Relaxed structures: CrBr3

In CrBr3, every Cr atom was replaced by V, Fe or Ni. Each began in the structure of CrBr3, and the atoms and the lattice relaxed within its symmetry.

VBr3 (R-3), spin-polarized, relaxed in rev-vdW-DF2 (VASP):
{"group": "R-3", "cell": {"a": 6.338, "c": 18.209}, "sites": [["Br", "18f", 0.0003, 0.652, 0.9201], ["V", "6c", 0, 0, 0.3333]]}

NiBr3 (R-3), spin-polarized, relaxed in rev-vdW-DF2 (VASP):
{"group": "R-3", "cell": {"a": 6.204, "c": 17.615}, "sites": [["Br", "18f", 0.0026, 0.6471, 0.9209], ["Ni", "6c", 0, 0, 0.3341]]}

NiBr3 (R-3), held on the lattice of CrBr3, spin-polarized, relaxed in rev-vdW-DF2 (VASP):
{"group": "R-3", "cell": {"a": 6.322, "c": 18.219}, "sites": [["Br", "18f", 0.0017, 0.6391, 0.9236], ["Ni", "6c", 0, 0, 0.3338]]}
